Relaxed structures: MoIr3

In MoIr3, one Ir atom in 18 was replaced by Be, Ca or Y. All runs used one cell of 24 atoms, in which the atoms and the lattice relaxed.

Be substituting for Ir in MoIr3 (P63/mmc), 1 in 18, relaxed in r2SCAN:
24
Lattice="-2.7408 -4.7558 4.3712 5.4831 0 4.3722 -2.7408 4.7558 4.3712" pbc="T T T"
Ir -0.02 -1.583 3.294
Ir -1.369 0.792 3.265
Ir 1.363 0.805 3.274
Mo 2.74 1.607 5.445
Ir -2.741 -3.193 5.464
Mo 0.002 -3.149 5.484
Ir -1.36 -0.831 5.492
Ir 1.35 -0.834 5.491
Ir 4.108 -0.803 5.461
Mo -2.741 1.575 5.464
Ir -0.002 1.562 5.47
Ir -1.366 3.953 5.468
Ir 1.366 0.792 7.642
Ir 2.763 3.173 7.635
Ir 1.38 -3.951 7.655
Mo -2.717 -1.611 7.65
Mo 2.719 -1.611 7.65
Be 0.001 -1.344 7.65
Ir -4.113 0.792 7.664
Ir -1.364 0.792 7.658
Mo 0.001 3.171 7.65
Ir -1.348 -0.834 9.81
Ir 1.362 -0.831 9.809
Ir 0.004 1.562 9.831

Be substituting for Ir in MoIr3 (P63/mmc), 1 in 18, relaxed in PBEsol:
24
Lattice="-2.7292 -4.7352 4.3551 5.46 0 4.3561 -2.7292 4.7352 4.3551" pbc="T T T"
Ir -0.018 -1.578 3.281
Ir -1.362 0.789 3.254
Ir 1.359 0.802 3.262
Ir -2.729 -3.174 5.444
Ir 4.091 -0.797 5.442
Mo -2.729 1.568 5.444
Ir -0.001 1.558 5.45
Mo 2.728 1.598 5.428
Ir -1.36 3.938 5.447
Mo 0.003 -3.137 5.46
Ir -1.355 -0.823 5.467
Ir 1.345 -0.825 5.467
Ir 1.372 -3.933 7.627
Mo -2.706 -1.6 7.622
Mo 2.708 -1.6 7.622
Be 0.001 -1.372 7.622
Ir -4.096 0.789 7.634
Ir -1.356 0.786 7.629
Ir 1.358 0.786 7.615
Mo 0.001 3.159 7.622
Ir 2.749 3.157 7.607
Ir -1.344 -0.825 9.777
Ir 1.357 -0.823 9.777
Ir 0.003 1.558 9.794

Be substituting for Ir in MoIr3 (P63/mmc), 1 in 18, relaxed in HSE06:
24
Lattice="-2.7269 -4.7308 4.3457 5.4551 0 4.3464 -2.7269 4.7308 4.3457" pbc="T T T"
Ir -1.36 0.791 3.245
Ir -0.024 -1.576 3.278
Ir 1.351 0.799 3.254
Ir -2.727 -3.18 5.432
Ir 4.086 -0.8 5.428
Mo -2.727 1.566 5.432
Ir -0.002 1.553 5.437
Mo 2.725 1.602 5.411
Ir -1.358 3.931 5.437
Mo 0.003 -3.129 5.454
Ir -1.355 -0.831 5.461
Ir 1.345 -0.836 5.46
Ir 1.377 -3.932 7.611
Mo -2.703 -1.606 7.605
Mo 2.704 -1.606 7.605
Be 0.001 -1.314 7.605
Ir -4.093 0.791 7.62
Ir -1.362 0.79 7.614
Ir 1.363 0.79 7.597
Mo 0.001 3.157 7.605
Ir 2.752 3.155 7.587
Ir -1.343 -0.836 9.751
Ir 1.357 -0.831 9.75
Ir 0.003 1.553 9.774

Be substituting for Ir in MoIr3 (P63/mmc), 1 in 18, relaxed in HISS:
24
Lattice="-2.7167 -4.7097 4.3313 5.4339 0 4.3316 -2.7167 4.7097 4.3313" pbc="T T T"
Ir -1.352 0.79 3.233
Ir 1.342 0.797 3.241
Ir -0.026 -1.567 3.266
Ir -2.717 -3.169 5.414
Mo 0.004 -3.116 5.435
Ir -1.35 -0.829 5.443
Ir 1.339 -0.834 5.441
Ir 4.072 -0.798 5.409
Ir -0.002 1.544 5.418
Mo -2.717 1.557 5.414
Mo 2.713 1.594 5.394
Ir -1.354 3.911 5.419
Ir 1.375 -3.913 7.588
Mo -2.691 -1.6 7.58
Mo 2.691 -1.6 7.58
Be 0 -1.302 7.58
Ir -4.081 0.79 7.595
Ir -1.359 0.789 7.588
Ir 1.36 0.789 7.572
Mo 0 3.145 7.58
Ir 2.743 3.143 7.563
Ir -1.339 -0.834 9.718
Ir 1.351 -0.829 9.717
Ir 0.003 1.544 9.741

Ca substituting for Ir in MoIr3 (P63/mmc), 1 in 18, relaxed in r2SCAN:
24
Lattice="-2.7735 -4.7903 4.4277 5.5433 0 4.4255 -2.7735 4.7903 4.4277" pbc="T T T"
Ir -0.041 -1.58 3.333
Ir -1.361 0.809 3.315
Ir 1.351 0.798 3.307
Mo 0.008 -3.228 5.45
Ir -2.774 -3.187 5.534
Ir -1.425 -0.816 5.481
Ir 1.417 -0.814 5.471
Ir 4.167 -0.801 5.514
Mo -2.774 1.585 5.534
Ir 0.014 1.575 5.531
Mo 2.761 1.562 5.617
Ir -1.398 3.989 5.552
Mo 2.834 -1.618 7.727
Ca -0.002 -1.529 7.747
Ir -1.427 0.855 7.735
Mo -0.002 3.191 7.747
Ir 2.81 3.211 7.734
Ir 1.418 -3.993 7.759
Mo -2.838 -1.618 7.768
Ir -4.186 0.809 7.754
Ir 1.423 0.855 7.759
Ir -1.421 -0.814 10.024
Ir 1.42 -0.816 10.013
Ir -0.018 1.575 9.963

Ca substituting for Ir in MoIr3 (P63/mmc), 1 in 18, relaxed in PBEsol:
24
Lattice="-2.7593 -4.7692 4.4076 5.5156 0 4.4058 -2.7593 4.7692 4.4076" pbc="T T T"
Ir -0.035 -1.576 3.317
Ir -1.357 0.806 3.3
Ir 1.347 0.791 3.293
Mo 0.006 -3.21 5.434
Ir -2.759 -3.173 5.509
Ir -1.414 -0.811 5.459
Ir 1.406 -0.809 5.451
Ir 4.146 -0.797 5.492
Mo -2.759 1.579 5.509
Ir 0.012 1.569 5.508
Ir -1.391 3.973 5.525
Mo 2.75 1.559 5.583
Ir 1.409 -3.978 7.724
Mo -2.816 -1.608 7.732
Mo 2.813 -1.608 7.693
Ca -0.002 -1.529 7.712
Ir -4.162 0.806 7.719
Ir -1.415 0.847 7.702
Ir 1.412 0.847 7.723
Mo -0.002 3.178 7.712
Ir 2.791 3.193 7.7
Ir -0.015 1.569 9.916
Ir -1.409 -0.809 9.974
Ir 1.41 -0.811 9.966

Ca substituting for Ir in MoIr3 (P63/mmc), 1 in 18, relaxed in HSE06:
24
Lattice="-2.7611 -4.7637 4.4036 5.5165 0 4.4 -2.7611 4.7637 4.4036" pbc="T T T"
Ir -0.046 -1.568 3.317
Ir -1.352 0.806 3.299
Ir 1.342 0.795 3.291
Mo 0.011 -3.211 5.414
Ir -1.421 -0.816 5.45
Ir 1.411 -0.812 5.439
Ir -2.762 -3.17 5.504
Ir 4.145 -0.799 5.482
Mo -2.762 1.572 5.504
Ir 0.015 1.571 5.496
Ir -1.391 3.964 5.523
Mo 2.743 1.552 5.59
Ir 1.412 -3.968 7.713
Mo -2.827 -1.612 7.722
Mo 2.821 -1.612 7.686
Ca -0.003 -1.514 7.704
Ir -4.171 0.806 7.709
Ir -1.427 0.851 7.693
Ir 1.42 0.851 7.716
Mo -0.003 3.176 7.704
Ir 2.801 3.196 7.688
Ir -0.021 1.571 9.912
Ir -1.418 -0.812 9.97
Ir 1.414 -0.816 9.959

Ca substituting for Ir in MoIr3 (P63/mmc), 1 in 18, relaxed in HISS:
24
Lattice="-2.7497 -4.7437 4.3904 5.4923 0 4.386 -2.7497 4.7437 4.3904" pbc="T T T"
Ir -0.05 -1.557 3.307
Ir -1.343 0.804 3.288
Ir 1.332 0.791 3.279
Mo 0.014 -3.201 5.395
Ir -1.414 -0.811 5.434
Ir 1.403 -0.806 5.422
Ir -2.75 -3.155 5.488
Ir 4.127 -0.801 5.464
Mo -2.75 1.562 5.488
Ir 0.016 1.566 5.477
Ir -1.385 3.943 5.507
Mo 2.728 1.542 5.576
Ir 1.41 -3.953 7.692
Mo -2.816 -1.604 7.696
Mo 2.807 -1.604 7.665
Ca -0.004 -1.509 7.681
Ir -4.158 0.804 7.687
Ir -1.427 0.845 7.671
Ir 1.419 0.845 7.69
Mo -0.004 3.165 7.681
Ir 2.792 3.187 7.664
Ir -1.411 -0.806 9.94
Ir 1.406 -0.811 9.927
Ir -0.024 1.566 9.884

Y substituting for Ir in MoIr3 (P63/mmc), 1 in 18, relaxed in r2SCAN:
24
Lattice="-2.7756 -4.8039 4.439 5.55 0 4.4382 -2.7756 4.8039 4.439" pbc="T T T"
Ir -0.039 -1.582 3.346
Ir -1.357 0.807 3.336
Ir 1.35 0.796 3.322
Mo 0.006 -3.255 5.439
Ir -2.776 -3.195 5.549
Ir -1.428 -0.812 5.502
Ir 1.428 -0.81 5.489
Ir 4.178 -0.796 5.525
Mo -2.776 1.594 5.549
Ir 0.018 1.587 5.543
Ir -1.404 4.008 5.571
Mo 2.768 1.549 5.657
Mo 2.852 -1.624 7.744
Ir -1.428 0.862 7.749
Ir 1.424 -4.007 7.775
Mo -2.853 -1.624 7.791
Y -0.001 -1.555 7.768
Ir -4.194 0.807 7.761
Ir 1.427 0.862 7.787
Mo -0.001 3.202 7.768
Ir 2.814 3.222 7.751
Ir -1.429 -0.81 10.047
Ir 1.427 -0.812 10.034
Ir -0.019 1.587 9.993

Y substituting for Ir in MoIr3 (P63/mmc), 1 in 18, relaxed in PBEsol:
24
Lattice="-2.7611 -4.7829 4.4174 5.5215 0 4.4169 -2.7611 4.7829 4.4174" pbc="T T T"
Ir -0.034 -1.578 3.328
Ir -1.353 0.805 3.318
Ir 1.345 0.788 3.305
Mo 0.004 -3.235 5.426
Ir -2.761 -3.182 5.522
Ir -1.417 -0.805 5.477
Ir 1.416 -0.806 5.467
Ir 4.156 -0.793 5.503
Mo -2.761 1.589 5.522
Ir 0.015 1.58 5.519
Ir -1.396 3.99 5.54
Mo 2.756 1.548 5.617
Ir 1.415 -3.995 7.737
Y 0 -1.556 7.73
Mo 2.827 -1.613 7.709
Ir -4.17 0.805 7.726
Ir -1.417 0.854 7.714
Ir 1.416 0.854 7.746
Mo 0 3.188 7.73
Ir 2.794 3.205 7.715
Mo -2.828 -1.613 7.752
Ir -0.016 1.58 9.942
Ir -1.417 -0.806 9.994
Ir 1.417 -0.805 9.984

Y substituting for Ir in MoIr3 (P63/mmc), 1 in 18, relaxed in HSE06:
24
Lattice="-2.7613 -4.7781 4.4144 5.5217 0 4.4139 -2.7613 4.7781 4.4144" pbc="T T T"
Ir -0.045 -1.573 3.334
Ir -1.347 0.801 3.322
Ir 1.342 0.795 3.309
Mo 0.009 -3.241 5.402
Ir -2.761 -3.18 5.518
Ir -1.422 -0.813 5.472
Ir 1.424 -0.805 5.461
Ir 4.156 -0.791 5.49
Mo -2.761 1.581 5.518
Ir 0.021 1.585 5.508
Ir -1.395 3.987 5.545
Mo 2.752 1.537 5.634
Ir 1.418 -3.983 7.726
Mo -2.841 -1.618 7.747
Mo 2.84 -1.618 7.703
Y 0 -1.542 7.725
Ir -4.176 0.801 7.713
Ir -1.423 0.857 7.706
Ir 1.422 0.857 7.744
Mo 0 3.189 7.725
Ir 2.805 3.205 7.701
Ir -0.022 1.585 9.942
Ir -1.425 -0.805 9.988
Ir 1.421 -0.813 9.978

Y substituting for Ir in MoIr3 (P63/mmc), 1 in 18, relaxed in HISS:
24
Lattice="-2.7495 -4.7597 4.4029 5.4967 0 4.4015 -2.7495 4.7597 4.4029" pbc="T T T"
Ir -0.049 -1.564 3.329
Ir -1.338 0.798 3.314
Ir 1.332 0.79 3.3
Mo 0.011 -3.234 5.38
Ir 1.417 -0.798 5.446
Ir -2.75 -3.167 5.504
Ir -1.415 -0.808 5.457
Ir 4.136 -0.79 5.472
Mo -2.75 1.571 5.504
Ir 0.022 1.583 5.489
Ir -1.39 3.97 5.533
Mo 2.736 1.526 5.626
Ir 1.414 -3.97 7.706
Mo -2.831 -1.611 7.725
Mo 2.828 -1.611 7.684
Y -0.001 -1.538 7.704
Ir -4.161 0.798 7.693
Ir -1.422 0.851 7.686
Ir 1.419 0.851 7.723
Mo -0.001 3.179 7.704
Ir 2.796 3.196 7.677
Ir -0.025 1.583 9.919
Ir -1.42 -0.797 9.963
Ir 1.412 -0.808 9.951
